Relaxed structures: Sc5AlN6

Films of Sc5AlN6 with (010) faces were cut to different thicknesses. Each has the bulk's composition, and bare surfaces. The in-plane lattice was held at the bulk's, and all atoms relaxed.

Sc5AlN6 (Cmmm), relaxed in PBEsol (Quantum ESPRESSO):
{"group": "Cmmm", "cell": {"a": 4.425, "b": 13.173, "c": 4.424}, "sites": [["Al", "2a", 0, 0, 0], ["N", "2b", 0, 0.5, 0], ["N", "2d", 0, 0, 0.5], ["N", "4i", 0, 0.1596, 0], ["N", "4j", 0, 0.3333, 0.5], ["Sc", "2c", 0, 0.5, 0.5], ["Sc", "4i", 0, 0.335, 0], ["Sc", "4j", 0, 0.1645, 0.5]]}

Sc5AlN6 (Cmmm), relaxed in HSE06 (VASP):
{"group": "Cmmm", "cell": {"a": 4.452, "b": 13.242, "c": 4.452}, "sites": [["Al", "2a", 0, 0, 0], ["N", "2b", 0, 0.5, 0], ["N", "2d", 0, 0, 0.5], ["N", "4i", 0, 0.1586, 0], ["N", "4j", 0, 0.3332, 0.5], ["Sc", "2c", 0, 0.5, 0.5], ["Sc", "4i", 0, 0.3357, 0], ["Sc", "4j", 0, 0.1641, 0.5]]}

The (010) surface of Sc5AlN6 (Cmmm), 6.6 Å film, relaxed in r2SCAN (VASP):
12
Lattice="4.4633 0 0 0 4.4654 0 0 0 17.3995" pbc="T T F"
N 2.232 0 6.499
Sc 0 0 6.571
Sc 2.232 2.233 6.571
N 0 2.233 6.678
N 0 0 8.7
Sc 2.232 0 8.7
Al 0 2.233 8.7
N 2.232 2.233 8.7
N 0 2.233 10.721
Sc 0 0 10.829
Sc 2.232 2.233 10.829
N 2.232 0 10.9

The (010) surface of Sc5AlN6 (Cmmm), 6.6 Å film, relaxed in PBEsol (Quantum ESPRESSO):
12
Lattice="4.4238 0 0 0 4.4249 0 0 0 17.3995" pbc="T T F"
N 2.212 0 6.528
Sc 0 0 6.585
Sc 2.212 2.212 6.585
N 0 2.212 6.667
N 0 0 8.7
Sc 2.212 0 8.7
Al 0 2.212 8.7
N 2.212 2.212 8.7
N 0 2.212 10.732
Sc 0 0 10.814
Sc 2.212 2.212 10.814
N 2.212 0 10.872

The (010) surface of Sc5AlN6 (Cmmm), 6.6 Å film, relaxed in HSE06 (VASP):
12
Lattice="4.4521 0 0 0 4.4521 0 0 0 17.3995" pbc="T T F"
N 2.226 0 6.504
Sc 0 0 6.578
Sc 2.226 2.226 6.578
N 0 2.226 6.671
N 0 0 8.7
Sc 2.226 0 8.7
Al 0 2.226 8.7
N 2.226 2.226 8.7
N 0 2.226 10.728
Sc 0 0 10.821
Sc 2.226 2.226 10.821
N 2.226 0 10.895

The (010) surface of Sc5AlN6 (Cmmm), 13.2 Å film, relaxed in r2SCAN (VASP):
24
Lattice="4.4633 0 0 0 4.4654 0 0 0 23.9949" pbc="T T F"
N 2.232 0 6.482
Sc 0 0 6.553
Sc 2.232 2.233 6.55
N 0 2.233 6.667
N 0 0 8.689
Sc 2.232 0 8.683
Al 0 2.233 8.681
N 2.232 2.233 8.676
N 0 2.233 10.782
Sc 0 0 10.865
N 2.232 0 10.896
Sc 2.232 2.233 10.858
Sc 2.232 0 13.137
Sc 0 2.233 13.13
N 2.232 2.233 13.099
N 0 0 13.213
Al 0 0 15.314
N 2.232 0 15.319
N 0 2.233 15.306
Sc 2.232 2.233 15.312
N 0 0 17.328
Sc 2.232 0 17.445
Sc 0 2.233 17.441
N 2.232 2.233 17.513

The (010) surface of Sc5AlN6 (Cmmm), 13.2 Å film, relaxed in PBEsol (Quantum ESPRESSO):
24
Lattice="4.4238 0 0 0 4.4249 0 0 0 23.9949" pbc="T T F"
N 2.212 0 6.534
Sc 0 0 6.591
Sc 2.212 2.212 6.588
N 0 2.212 6.679
N 0 0 8.711
Sc 2.212 0 8.709
Al 0 2.212 8.706
N 2.212 2.212 8.7
N 0 2.212 10.811
Sc 0 0 10.88
N 2.212 0 10.902
Sc 2.212 2.212 10.87
Sc 2.212 0 13.125
Sc 0 2.212 13.115
N 2.212 2.212 13.093
N 0 0 13.184
Al 0 0 15.289
N 2.212 0 15.295
N 0 2.212 15.284
Sc 2.212 2.212 15.286
N 0 0 17.316
Sc 2.212 0 17.407
Sc 0 2.212 17.403
N 2.212 2.212 17.461

The (010) surface of Sc5AlN6 (Cmmm), 13.2 Å film, relaxed in HSE06 (VASP):
24
Lattice="4.4517 0 0 0 4.4525 0 0 0 23.9949" pbc="T T F"
N 2.226 0 6.489
Sc 0 0 6.562
Sc 2.226 2.226 6.559
N 0 2.226 6.658
N 0 0 8.691
Sc 2.226 0 8.687
Al 0 2.226 8.68
N 2.226 2.226 8.679
N 0 2.226 10.79
Sc 0 0 10.864
N 2.226 0 10.896
Sc 2.226 2.226 10.858
Sc 2.226 0 13.137
Sc 0 2.226 13.131
N 2.226 2.226 13.099
N 0 0 13.205
Al 0 0 15.315
N 2.226 0 15.316
N 0 2.226 15.304
Sc 2.226 2.226 15.308
N 0 0 17.337
Sc 2.226 0 17.436
Sc 0 2.226 17.433
N 2.226 2.226 17.506

The (010) surface of Sc5AlN6 (Cmmm), 19.8 Å film, relaxed in r2SCAN (VASP):
36
Lattice="4.4633 0 0 0 4.4654 0 0 0 30.5903" pbc="T T F"
Sc 0 0 6.527
N 2.232 0 6.454
Sc 2.232 2.233 6.524
N 0 2.233 6.641
N 2.232 2.233 8.649
N 0 0 8.663
Sc 2.232 0 8.657
Al 0 2.233 8.654
Sc 0 0 10.839
N 0 2.233 10.758
Sc 2.232 2.233 10.835
N 2.232 0 10.87
Sc 2.232 0 13.116
Sc 0 2.233 13.11
N 2.232 2.233 13.076
N 0 0 13.198
Al 0 0 15.295
N 2.232 0 15.295
N 0 2.233 15.295
Sc 2.232 2.233 15.295
N 0 0 17.393
Sc 2.232 0 17.474
Sc 0 2.233 17.48
N 2.232 2.233 17.514
N 2.232 0 19.72
Sc 0 0 19.752
N 0 2.233 19.832
Sc 2.232 2.233 19.756
N 0 0 21.928
Sc 2.232 0 21.933
Al 0 2.233 21.936
N 2.232 2.233 21.942
N 0 2.233 23.949
Sc 0 0 24.064
N 2.232 0 24.136
Sc 2.232 2.233 24.066

The (010) surface of Sc5AlN6 (Cmmm), 19.8 Å film, relaxed in PBEsol (Quantum ESPRESSO):
36
Lattice="4.4238 0 0 0 4.4249 0 0 0 30.5903" pbc="T T F"
N 2.212 0 6.537
Sc 0 0 6.595
Sc 2.212 2.212 6.592
N 0 2.212 6.683
N 0 0 8.715
Sc 2.212 0 8.714
Al 0 2.212 8.71
N 2.212 2.212 8.703
N 0 2.212 10.816
Sc 0 0 10.884
N 2.212 0 10.904
Sc 2.212 2.212 10.876
Sc 2.212 0 13.13
Sc 0 2.212 13.121
N 2.212 2.212 13.097
N 0 0 13.193
Al 0 0 15.295
N 2.212 0 15.295
N 0 2.212 15.295
Sc 2.212 2.212 15.295
N 0 0 17.397
Sc 2.212 0 17.461
Sc 0 2.212 17.469
N 2.212 2.212 17.493
Sc 0 0 19.706
N 2.212 0 19.686
Sc 2.212 2.212 19.714
N 0 2.212 19.775
N 0 0 21.875
Sc 2.212 0 21.876
Al 0 2.212 21.88
N 2.212 2.212 21.887
N 0 2.212 23.907
Sc 0 0 23.995
Sc 2.212 2.212 23.998
N 2.212 0 24.053
